Relaxed structures: MnPtSe2

In MnPtSe2, every Mn atom was replaced by Zn or Cd. Each began in the structure of MnPtSe2, and the atoms and the lattice relaxed within its symmetry.

CdPtSe2 (P-3m1), held on the lattice of MnPtSe2, relaxed in PBE (VASP):
{"group": "P-3m1", "cell": {"a": 3.93, "c": 5.606}, "sites": [["Cd", "1a", 0, 0, 0], ["Pt", "1b", 0, 0, 0.5], ["Se", "2d", "1/3", "2/3", 0.2848]]}
